Crystal record: Ce2SnSiO8 (I-4m2)

Ce2SnSiO8 was modelled from CeSiO4 (I41/amd) by replacing 50% of the Si by Sn in an ordered pattern.

Structure relaxed by PBE in the program VASP. Also run on that structure: the hybrid r2SCAN0 (our DFT code). Relaxed separately: the machine-learned potential SevenNet-l3i5.

Computing times, on virtual CPUs of a shared Intel Xeon (Granite Rapids) server
Method | k-points | One run
PBE (VASP) | 5×5×5 | not given
r2SCAN0 (our DFT code) | 3×3×3 | 2.8 min on 2 CPUs
SevenNet-l3i5 | n/a | under 1 s on 1 CPU
One run is the wall time to compute the 12-atom cell from scratch, at fixed geometry with those k-points, plus any analysis of its bands, orbitals and charges, which differs between methods.

The crystal is tetragonal (I-4m2). Its primitive cell in fractional coordinates:
a, b, c = 6.069, 6.069, 6.069 Å; α, β, γ = 107.52°, 107.52°, 113.44°
O 0.5436 0.8506 0.307
O 0.0159 0.8388 0.1771
O 0.6617 0.8388 0.8229
O 0.5436 0.2367 0.693
O 0.7633 0.4564 0.307
O 0.1612 0.3383 0.1771
O 0.1612 0.9841 0.8229
O 0.1494 0.4564 0.693
Sn 0.75 0.25 0.5
Si 0 0 0
Ce 0.25 0.75 0.5
Ce 0.5 0.5 0

Ce has 8 O at 2.22 to 2.59 Å; Si has 4 O at 1.66 Å; Sn has 4 O at 1.95 Å.

Property | Method and value
Band gap (eV) | PBE gives 1.33, r2SCAN0 gives 3.93
Formation energy (eV/atom) | PBE gives −2.700, SevenNet-l3i5 gives −2.698
Volume per atom (Å³) | PBE gives 14.29, SevenNet-l3i5 gives 14.30
Mean static permittivity | PBE gives 43.4
Bulk modulus (GPa) | SevenNet-l3i5 gives 137
Mean electronic permittivity | PBE gives 6.30
Shear modulus (GPa) | SevenNet-l3i5 gives 37

In PBE the gap is nearly direct; the valence edge is mainly O p; the conduction edge is mainly Ce f.

At 0 K, PBE finds no imaginary vibration at the zone centre. Its PBE energy of mixing from CeSiO4 and CeSnO4 in the I41/amd structure is +21 meV/atom.